Relaxed structures: Al2NP

One point defect at a time was put into Al2NP: N vacancy; P-on-Al antisite (4-fold site). The perfect cell has 32 atoms. Its lattice was held, and the atoms relaxed.

A neutral N vacancy in Al2NP (Pmn21), 32-atom cell, spin-polarized, relaxed in r2SCAN:
31
Lattice="0 6.1775 -5.5351 0 -6.1775 -5.5351 -6.8544 0 5.5351" pbc="T T T"
Al -1.714 -0.318 -8.335
Al -0.009 2.302 -8.04
N -3.408 0.425 -7.655
N -0.019 0.425 -7.655
Al -3.366 0.3 -5.689
Al -0.061 0.3 -5.689
Al -1.714 4.224 -5.272
Al -1.714 -2.351 -5.245
N -4.991 -0.452 -4.926
N -1.714 -0.452 -4.911
P -3.342 2.529 -4.913
P -0.085 2.529 -4.913
P -3.42 -3.846 -4.824
P -0.007 -3.846 -4.824
Al -5.148 -0.283 -2.994
Al -1.714 -0.269 -2.962
Al -3.447 2.309 -2.624
Al -3.419 -3.875 -2.505
N -3.483 0.453 -2.21
P -5.147 -2.438 -2.083
P -1.714 -2.402 -2.066
P -5.135 3.739 -2.083
P -1.714 3.673 -2.025
Al -6.619 -5.981 -0.279
Al -3.663 0.197 -0.279
Al -5.177 -2.339 0.234
Al -5.105 3.839 0.234
N -5.29 -0.452 0.609
Al -5.133 -0.283 2.541
Al -6.835 2.309 2.911
N -6.798 0.453 3.326

A neutral N vacancy in Al2NP (Pmn21), 32-atom cell, spin-polarized, relaxed in PBEsol:
31
Lattice="0 6.1964 -5.4995 0 -6.1964 -5.4995 -6.8412 0 5.4995" pbc="T T T"
Al -1.71 -0.296 -8.351
Al -0.006 2.304 -7.962
N -3.404 0.419 -7.618
N -0.017 0.419 -7.618
Al -3.352 0.279 -5.665
Al -0.068 0.279 -5.665
Al -1.71 -2.355 -5.176
Al -1.71 4.313 -5.222
N -1.71 -0.452 -4.883
N -4.972 -0.449 -4.898
P -3.301 2.527 -4.899
P -0.119 2.527 -4.899
P -3.418 -3.884 -4.798
P -0.002 -3.884 -4.798
Al -5.143 -0.26 -2.982
Al -1.71 -0.248 -2.947
Al -3.434 2.311 -2.593
Al -3.415 -3.892 -2.462
N -3.469 0.449 -2.2
P -5.139 -2.428 -2.071
P -1.71 -2.396 -2.055
P -5.123 3.768 -2.071
P -1.71 3.713 -2.012
Al -6.624 -6.051 -0.272
Al -3.638 0.145 -0.272
Al -5.156 -2.342 0.265
Al -5.105 3.854 0.265
N -5.29 -0.449 0.602
Al -5.119 -0.26 2.518
Al -6.828 2.311 2.906
N -6.792 0.449 3.3

A neutral P-on-Al antisite (4-fold site) in Al2NP (Pmn21), 32-atom cell, relaxed in r2SCAN:
32
Lattice="0 6.1775 -5.5351 0 -6.1775 -5.5351 -6.8544 0 5.5351" pbc="T T T"
Al -1.744 -0.199 -8.513
Al 0 2.301 -8.154
N -3.483 0.398 -7.681
N 0 0.464 -7.655
Al -3.425 0.29 -5.724
Al 0 0.313 -5.669
Al -1.702 -2.292 -5.281
Al -1.731 3.931 -5.344
P 0 -3.77 -4.929
P -3.445 -3.717 -4.862
N -5.115 -0.401 -4.92
N -1.704 -0.421 -4.908
P -3.409 2.46 -4.862
P 0 2.571 -4.72
Al -5.11 -0.199 -2.977
Al -1.66 -0.373 -2.924
Al -3.518 -3.942 -2.566
Al -3.336 2.235 -2.566
P 0 2.678 -2.536
P -1.787 -2.562 -2.092
P -5.126 -2.343 -2.097
N 0 -0.061 -2.114
N -3.371 0.398 -2.146
P -5.067 3.616 -2.092
P -1.729 3.835 -2.097
Al 0 0.231 -0.286
Al -3.429 0.29 -0.189
Al -5.123 3.931 0.191
Al -5.153 -2.292 0.254
N -5.151 -0.421 0.627
N -1.739 -0.401 0.615
Al -5.194 -0.373 2.611

A neutral P-on-Al antisite (4-fold site) in Al2NP (Pmn21), 32-atom cell, relaxed in PBEsol:
32
Lattice="0 6.1964 -5.4995 0 -6.1964 -5.4995 -6.8412 0 5.4995" pbc="T T T"
Al -1.732 -0.18 -8.465
Al 0 2.316 -8.099
N -3.472 0.393 -7.643
N 0 0.467 -7.612
Al -3.42 0.27 -5.697
Al 0 0.305 -5.639
Al -1.719 3.934 -5.276
Al -1.702 -2.297 -5.231
P 0 -3.794 -4.92
N -5.116 -0.399 -4.899
N -1.707 -0.416 -4.887
P -3.436 -3.746 -4.84
P -3.406 2.451 -4.84
P 0 2.544 -4.659
Al -5.109 -0.18 -2.966
Al -1.67 -0.353 -2.923
Al -3.51 -3.952 -2.529
Al -3.332 2.244 -2.529
P 0 2.65 -2.452
P -1.782 -2.547 -2.079
P -5.114 -2.338 -2.091
N 0 -0.03 -2.131
N -3.369 0.393 -2.144
P -5.059 3.649 -2.079
P -1.727 3.859 -2.091
Al 0 0.216 -0.29
Al -3.421 0.27 -0.198
Al -5.122 3.934 0.223
Al -5.139 -2.297 0.268
N -5.134 -0.416 0.612
N -1.726 -0.399 0.6
Al -5.171 -0.353 2.576
